Relaxed structures: ScMnRh2

In ScMnRh2, one Rh atom in 16 was replaced by Ag or Pt. All runs used one cell of 32 atoms, in which the atoms and the lattice relaxed.

ScMnRh2 (P4/mmm), spin-polarized, relaxed in r2SCAN+rVV10:
{"group": "P4/mmm", "cell": {"a": 4.368, "c": 3.144}, "sites": [["Mn", "1c", 0.5, 0.5, 0], ["Rh", "2e", 0, 0.5, 0.5], ["Sc", "1a", 0, 0, 0]]}

Ag substituting for Rh in ScMnRh2 (P4/mmm), 1 in 16, spin-polarized, relaxed in r2SCAN:
{"group": "Immm", "cell": {"a": 8.762, "b": 8.804, "c": 12.728}, "sites": [["Ag", "2d", 0, 0.5, 0], ["Mn", "8m", 0.2466, 0, 0.372], ["Mn", "8m", 0.2491, 0.5, 0.3749], ["Rh", "2a", 0, 0, 0], ["Rh", "2b", 0, 0.5, 0.5], ["Rh", "2c", 0, 0, 0.5], ["Rh", "4i", 0, 0, 0.2515], ["Rh", "4j", 0, 0.5, 0.2491], ["Rh", "8k", 0.25, 0.25, 0.25], ["Rh", "8n", 0.248, 0.2504, 0], ["Sc", "8l", 0, 0.2418, 0.1282], ["Sc", "8l", 0, 0.2511, 0.3758]]}

Ag substituting for Rh in ScMnRh2 (P4/mmm), 1 in 16, spin-polarized, relaxed in PBEsol:
{"group": "Immm", "cell": {"a": 8.653, "b": 8.677, "c": 12.651}, "sites": [["Ag", "2d", 0, 0.5, 0], ["Mn", "8m", 0.2472, 0, 0.3722], ["Mn", "8m", 0.2491, 0.5, 0.375], ["Rh", "2a", 0, 0, 0], ["Rh", "2b", 0, 0.5, 0.5], ["Rh", "2c", 0, 0, 0.5], ["Rh", "4i", 0, 0, 0.2517], ["Rh", "4j", 0, 0.5, 0.2495], ["Rh", "8k", 0.25, 0.25, 0.25], ["Rh", "8n", 0.2482, 0.2503, 0], ["Sc", "8l", 0, 0.2428, 0.1279], ["Sc", "8l", 0, 0.2512, 0.3759]]}

Ag substituting for Rh in ScMnRh2 (P4/mmm), 1 in 16, spin-polarized, relaxed in r2SCAN+rVV10:
{"group": "Immm", "cell": {"a": 8.729, "b": 8.769, "c": 12.683}, "sites": [["Ag", "2a", 0, 0, 0], ["Mn", "8m", 0.2468, 0.5, 0.3721], ["Mn", "8m", 0.2492, 0, 0.3749], ["Rh", "2b", 0, 0.5, 0.5], ["Rh", "2c", 0, 0, 0.5], ["Rh", "2d", 0, 0.5, 0], ["Rh", "4i", 0, 0, 0.2491], ["Rh", "4j", 0, 0.5, 0.2515], ["Rh", "8k", 0.25, 0.25, 0.25], ["Rh", "8n", 0.248, 0.2495, 0], ["Sc", "8l", 0, 0.249, 0.3758], ["Sc", "8l", 0, 0.258, 0.1281]]}

Pt substituting for Rh in ScMnRh2 (P4/mmm), 1 in 16, spin-polarized, relaxed in r2SCAN:
{"group": "Immm", "cell": {"a": 8.764, "b": 8.789, "c": 12.657}, "sites": [["Mn", "8m", 0.2491, 0, 0.374], ["Mn", "8m", 0.2496, 0.5, 0.3749], ["Pt", "2d", 0, 0.5, 0], ["Rh", "2a", 0, 0, 0], ["Rh", "2b", 0, 0.5, 0.5], ["Rh", "2c", 0, 0, 0.5], ["Rh", "4i", 0, 0, 0.251], ["Rh", "4j", 0, 0.5, 0.2498], ["Rh", "8k", 0.25, 0.25, 0.25], ["Rh", "8n", 0.2492, 0.25, 0], ["Sc", "8l", 0, 0.2463, 0.1264], ["Sc", "8l", 0, 0.2502, 0.3754]]}

Pt substituting for Rh in ScMnRh2 (P4/mmm), 1 in 16, spin-polarized, relaxed in PBEsol:
{"group": "Immm", "cell": {"a": 8.661, "b": 8.681, "c": 12.55}, "sites": [["Mn", "8m", 0.2489, 0, 0.374], ["Mn", "8m", 0.2497, 0.5, 0.3749], ["Pt", "2d", 0, 0.5, 0], ["Rh", "2a", 0, 0, 0], ["Rh", "2b", 0, 0.5, 0.5], ["Rh", "2c", 0, 0, 0.5], ["Rh", "4i", 0, 0, 0.2511], ["Rh", "4j", 0, 0.5, 0.2498], ["Rh", "8k", 0.25, 0.25, 0.25], ["Rh", "8n", 0.2493, 0.2501, 0], ["Sc", "8l", 0, 0.2465, 0.1264], ["Sc", "8l", 0, 0.2504, 0.3754]]}

Pt substituting for Rh in ScMnRh2 (P4/mmm), 1 in 16, spin-polarized, relaxed in r2SCAN+rVV10:
{"group": "Immm", "cell": {"a": 8.732, "b": 8.756, "c": 12.608}, "sites": [["Mn", "8m", 0.2491, 0, 0.3739], ["Mn", "8m", 0.2496, 0.5, 0.375], ["Pt", "2d", 0, 0.5, 0], ["Rh", "2a", 0, 0, 0], ["Rh", "2b", 0, 0.5, 0.5], ["Rh", "2c", 0, 0, 0.5], ["Rh", "4i", 0, 0, 0.251], ["Rh", "4j", 0, 0.5, 0.2498], ["Rh", "8k", 0.25, 0.25, 0.25], ["Rh", "8n", 0.2492, 0.2502, 0], ["Sc", "8l", 0, 0.2463, 0.1264], ["Sc", "8l", 0, 0.2502, 0.3754]]}
